ScInN2 (Pmma)

ScInN2 was modelled from ScAlN2 (Pmc21; itself made from AlN by substitution) by replacing Al by In.

How was it computed?
VASP relaxed the cell in PBEsol, with PBE PAW potentials (N, Sc_sv, In_d), a 520 eV cutoff, Gaussian smearing of 0.02 eV. That geometry also served for the hybrid HSE06 (VASP) and r2SCAN (VASP).

Computing times, on virtual CPUs of a shared Intel Xeon server
Method | k-points | One run
PBEsol (VASP) | 7×4×5 | 81 s on 1 CPU
r2SCAN (VASP) | 7×4×5 | 5.1 min on 1 CPU
HSE06 (VASP) | 4×2×3 | 5.9 min on 4 CPUs
DSH (VASP) | 4×2×3 | 6.6 min on 4 CPUs
One run is the wall time to compute the 8-atom cell from scratch, at fixed geometry with those k-points, plus any analysis of its bands, orbitals and charges, which differs between methods. One run of DSH (VASP) leaves out the run for its permittivity.

Where are the atoms?
The crystal is orthorhombic (Pmma). Its primitive cell in POSCAR format:
ScInN2
1.0
3.729 0 0
0 6.4665 0
0 0 4.6203
N In Sc
4 2 2
Direct
0 0.3317 0.44
0.5 0.154 0.94
0.5 0.846 0.44
0 0.6683 0.94
0 0.3297 0.94
0 0.6703 0.44
0.5 0.1702 0.44
0.5 0.8298 0.94

Sc has 5 N at 2.10 to 2.31 Å; In has 5 N at 2.18 to 2.31 Å.

What is known of its stability?
At 0 K, PBEsol finds no imaginary vibration at the zone centre.

What does the calculation predict?
Property | Method and value
Band gap (eV) | PBEsol gives 0.98, HSE06 gives 1.95, r2SCAN gives 1.38
Formation energy (eV/atom) | PBEsol gives −0.902
Volume per atom (Å³) | PBEsol gives 13.93
Bulk modulus (GPa) | PBEsol gives 157
Harmonic-mean electron mass (m_e) | PBEsol gives 0.238, r2SCAN gives 0.258
Harmonic-mean hole mass (m_e) | PBEsol gives 0.74, r2SCAN gives 0.75

In PBEsol the gap is indirect; the valence edge is mainly N p; the conduction edge is mainly N s and In s. GAM in the program VASP has no result, as it relaxes the parent to another structure. The machine-learned potential PET-MAD-S 1.6 has no result, as it relaxes the crystal to another structure.